Sn2GeSi5 (Imm2)

Sn2GeSi5 was derived from Sn2GeSi5 (Amm2; itself made from Si by substitution) by rearranging the Ge and Sn atoms into a pattern of space group Imm2.

HSE06: hybrid DFT (our DFT code), gave the structure
r2SCAN: meta-GGA DFT (our DFT code), relaxed for itself
PET-MAD-S 1.6: machine-learned potential, relaxed for itself

Computing times, on virtual CPUs of a shared AMD EPYC server
Method | k-points | One run
HSE06 (our DFT code) | 4×4×4 | 98 s on 4 CPUs
HSE06 (VASP) | 2×2×2 | not given
r2SCAN (our DFT code) | 4×4×4 | 88 s on 1 CPU
MS1 (VASP) | 4×4×4 | not given
HSE12 (our DFT code) | 2×2×2 | 60 s on 1 CPU
PET-MAD-S 1.6 | n/a | under 1 s on 1 CPU
One run is the wall time to compute the 16-atom cell from scratch, at fixed geometry with those k-points, plus any analysis of its bands, orbitals and charges, which differs between methods. Semilocal runs correct the energies, forces and stresses of HSE06 (VASP) for a coarse k-mesh, and a single run's time leaves them out.

The crystal is orthorhombic (Imm2). Its primitive cell in extended XYZ format, in Å:
16
Lattice="0 8.1399 0 8.1394 0 0 -4.0697 4.0699 -5.7556" pbc="T T T"
Si 4.147 1.93 -1.456
Si -0.077 1.93 -1.456
Si -0.012 8.14 -2.869
Si 4.082 8.14 -2.869
Si 4.147 6.21 -1.456
Si -0.077 6.21 -1.456
Si 2.035 8.14 -4.286
Si -2.035 8.14 -4.171
Si -2.035 4.07 -4.315
Si 2.035 4.07 -4.429
Sn 4.061 4.07 -2.871
Sn 0.008 4.07 -2.871
Sn 2.035 2.043 -0.004
Sn 2.035 6.097 -0.004
Ge 6.105 2.023 -0.009
Ge 6.105 6.117 -0.009

At 0 K, PBEsol in our DFT code finds no imaginary vibration at the zone centre. In HSE06 another ordering, of space group Amm2, lies 12 meV/atom lower.

Property | HSE06 | r2SCAN | PET-MAD-S 1.6
Band gap (eV) | 0.49 | 0.15 | n/a
Formation energy (eV/atom) | 0.138 | 0.138 | 0.135
Volume per atom (Å³) | 23.83 | 23.90 | 23.96
Bulk modulus (GPa) | n/a | n/a | 69

In HSE06 the gap is direct in this ordered cell; the valence edge is mainly Si p and Sn p; the conduction edge is mainly Si s and Ge s. The hybrid HSE12 in our DFT code disagrees on the band gap, giving 0.78 eV. The tight-binding model GFN1-xTB has no result, as it failed a test of convergence.